Crystal record: Pt6GaAs (P4/mmm)

Pt6GaAs was derived from Pt6GaBi (P4/mmm; itself made from Pt3Sn by substitution) by replacing Bi by As.

Method
r2SCAN: meta-GGA DFT (VASP), gave the structure
PBE: plane-wave DFT (VASP), relaxed for itself
PET-OMAD-S: machine-learned potential, relaxed for itself

Computing times, on virtual CPUs of a shared server
Method | k-points | One run
r2SCAN (VASP) | 9×9×5 | 3.6 min on 1 CPU
PBE (VASP) | 9×9×5 | 97 s on 1 CPU
r2SCAN+rVV10 (VASP) | 9×9×5 | 3 min on 2 CPUs
PET-OMAD-S | n/a | under 1 s on 1 CPU
One run is the wall time to compute the 8-atom cell from scratch, at fixed geometry with those k-points, plus any analysis of its bands, orbitals and charges, which differs between methods.

A machine-learned potential finds that this structure, once disturbed, distorts and gains at least 47 meV per atom. The density of states is a broadened average over interpolated bands, and can be 20% or more from the value at the Fermi level itself.

Structure
{"space_group": "P4/mmm (No. 123)", "abc_angstrom": [3.958, 3.958, 7.829], "angles": [90, 90, 90], "sites": [["Ga", "1b", 0, 0, 0.5], ["Pt", "4i", 0, 0.5, 0.2554], ["Pt", "1c", 0.5, 0.5, 0], ["Pt", "1d", 0.5, 0.5, 0.5], ["As", "1a", 0, 0, 0]]}

Stability
At 0 K, PET-OMAD-S finds it unstable, with imaginary vibration at the zone centre (down to 62i cm⁻¹).

Properties
Property | r2SCAN | PBE | PET-OMAD-S
Formation energy (eV/atom) | −0.206 | −0.209 | −0.238
Volume per atom (Å³) | 15.33 | 15.68 | 15.03
Bulk modulus (GPa) | n/a | n/a | 218
Density of states at E_F (states/eV per atom) | 0.65 | 0.71 | n/a

It has no band gap in r2SCAN, and the states at the Fermi level are mainly Pt d.